Relaxed structures: Mo3CoB3

In Mo3CoB3, one Co atom in 6 was replaced by Mn or Pd. All runs used one cell of 42 atoms, in which the atoms and the lattice relaxed.

Mo3CoB3 (Cmcm), relaxed in PBEsol:
{"group": "Cmcm", "cell": {"a": 3.142, "b": 8.385, "c": 10.687}, "sites": [["B", "4c", 0, 0.2068, 0.25], ["B", "8f", 0, 0.0853, 0.1026], ["Co", "4b", 0, 0.5, 0], ["Mo", "4c", 0, 0.4994, 0.75], ["Mo", "8f", 0, 0.2121, 0.6071]]}

Mo3CoB3 (Cmcm), relaxed in r2SCAN:
{"group": "Cmcm", "cell": {"a": 3.153, "b": 8.422, "c": 10.732}, "sites": [["B", "4c", 0, 0.2064, 0.25], ["B", "8f", 0, 0.0852, 0.1027], ["Co", "4b", 0, 0.5, 0], ["Mo", "4c", 0, 0.4993, 0.75], ["Mo", "8f", 0, 0.2122, 0.607]]}

Mn substituting for Co in Mo3CoB3 (Cmcm), 1 in 6, spin-polarized, relaxed in PBEsol:
{"group": "C2/m", "cell": {"a": 8.403, "b": 9.412, "c": 10.709, "beta": 90.16}, "sites": [["B", "4i", 0.0843, 0, 0.8987], ["B", "4i", 0.0858, 0, 0.6029], ["B", "4i", 0.2069, 0, 0.75], ["B", "8j", 0.0861, 0.3331, 0.6021], ["B", "8j", 0.0885, 0.3334, 0.8944], ["B", "8j", 0.2087, 0.3333, 0.749], ["Co", "2d", 0, 0.5, 0.5], ["Co", "4g", 0, 0.1701, 0], ["Co", "4h", 0, 0.1666, 0.5], ["Mn", "2b", 0, 0.5, 0], ["Mo", "4i", 0.0025, 0.5, 0.7486], ["Mo", "4i", 0.2101, 0, 0.1085], ["Mo", "4i", 0.2118, 0, 0.3938], ["Mo", "8j", 0.0017, 0.1664, 0.7496], ["Mo", "8j", 0.2109, 0.3348, 0.1064], ["Mo", "8j", 0.2118, 0.3334, 0.3926]]}

Pd substituting for Co in Mo3CoB3 (Cmcm), 1 in 6, relaxed in PBEsol:
{"group": "C2/m", "cell": {"a": 8.421, "b": 9.463, "c": 10.744, "beta": 90.03}, "sites": [["B", "4i", 0.0858, 0, 0.8984], ["B", "4i", 0.0858, 0, 0.6025], ["B", "4i", 0.2069, 0, 0.7495], ["B", "8j", 0.0853, 0.3329, 0.601], ["B", "8j", 0.0895, 0.3282, 0.8904], ["B", "8j", 0.2072, 0.3336, 0.7471], ["Co", "2d", 0, 0.5, 0.5], ["Co", "4g", 0, 0.1685, 0], ["Co", "4h", 0, 0.1659, 0.5], ["Mo", "4i", 0.0013, 0.5, 0.7461], ["Mo", "4i", 0.2079, 0, 0.1104], ["Mo", "4i", 0.2125, 0, 0.3945], ["Mo", "8j", 0.0002, 0.1658, 0.2515], ["Mo", "8j", 0.2123, 0.3333, 0.3935], ["Mo", "8j", 0.2153, 0.3308, 0.1108], ["Pd", "2b", 0, 0.5, 0]]}

Pd substituting for Co in Mo3CoB3 (Cmcm), 1 in 6, relaxed in r2SCAN:
{"group": "C2/m", "cell": {"a": 8.459, "b": 9.495, "c": 10.792, "beta": 90.03}, "sites": [["B", "4i", 0.0858, 0, 0.6027], ["B", "4i", 0.0859, 0, 0.8984], ["B", "4i", 0.2065, 0, 0.7494], ["B", "8j", 0.0852, 0.3329, 0.6011], ["B", "8j", 0.0899, 0.328, 0.8902], ["B", "8j", 0.2068, 0.3335, 0.7471], ["Co", "2d", 0, 0.5, 0.5], ["Co", "4g", 0, 0.1687, 0], ["Co", "4h", 0, 0.1659, 0.5], ["Mo", "4i", 0.0015, 0.5, 0.7461], ["Mo", "4i", 0.2078, 0, 0.1105], ["Mo", "4i", 0.2125, 0, 0.3947], ["Mo", "8j", 0.0001, 0.1658, 0.2516], ["Mo", "8j", 0.2123, 0.3333, 0.3936], ["Mo", "8j", 0.2155, 0.3308, 0.111], ["Pd", "2b", 0, 0.5, 0]]}
